Trigonal RbZnScBr6 from first principles

This crystal was modelled from RbCdInCl6 (P312) by replacing Cl by Br, then replacing Cd by Zn, then replacing In by Sc.

The DFT code relaxed the cell in r2SCAN, with the DFT code's soft PAW datasets, plane waves to 500 eV, Gaussian smearing of 0.02 eV. A copy was also relaxed with the hybrid HSE06 and PBEsol.

Computing times, on virtual CPUs of a shared AMD EPYC server
Method | k-points | One run
r2SCAN | 5×5×4 | 58 s on 1 CPU
PBEsol | 5×5×4 | 34 s on 1 CPU
r2SCAN+D3(BJ)+SOC | 5×5×4 | 61 s on 2 CPUs
RS-DDH | 3×3×2 | 54 s on 1 CPU
HSE06 | 3×3×2 | 63 s on 1 CPU
One run is the wall time to compute the 9-atom cell from scratch, at fixed geometry with those k-points, plus any analysis of its bands, orbitals and charges, which differs between methods. One run of RS-DDH leaves out the run for its permittivity. Semilocal runs correct the energies, forces and stresses of HSE06 for a coarse k-mesh, and a single run's time leaves them out.

The formation energy's elemental references include the Br2 molecule. The HSE06 k-mesh is coarse, which can put its gap about 0.05 eV off.

The crystal is trigonal (P312). Its primitive cell in JSON:
{"lattice_angstrom": [[6.8271, 0.0, 0.0], [-3.4136, 5.9125, 0.0], [0.0, 0.0, 7.731]], "species": ["Br", "Br", "Br", "Br", "Br", "Br", "Rb", "Zn", "Sc"], "fractional": [[0.3669, 0.9966, 0.6957], [0.0033, 0.3703, 0.6957], [0.6297, 0.6331, 0.6957], [0.0033, 0.6331, 0.3043], [0.6297, 0.9966, 0.3043], [0.3669, 0.3703, 0.3043], [0.0, 0.0, 0.0], [0.3333, 0.6667, 0.5], [0.6667, 0.3333, 0.5]]}

Property | r2SCAN | HSE06 | PBEsol
Band gap (eV) | 3.36 | 4.24 | 2.88
Formation energy (eV/atom) | −1.770 | −1.675 | −1.580
Volume per atom (Å³) | 34.67 | 35.28 | 33.75
Mean static permittivity | 8.2 | n/a | 8.6
Bulk modulus (GPa) | n/a | 15 | 15
Harmonic-mean electron mass (m_e) | n/a | 0.997 | n/a

In r2SCAN the gap is direct; the valence edge is mainly Br p; the conduction edge is mainly Sc d. The hybrid RS-DDH in a DFT program disagrees on the band gap, giving 5.49 eV.

At 0 K, r2SCAN finds no imaginary vibration at the zone centre.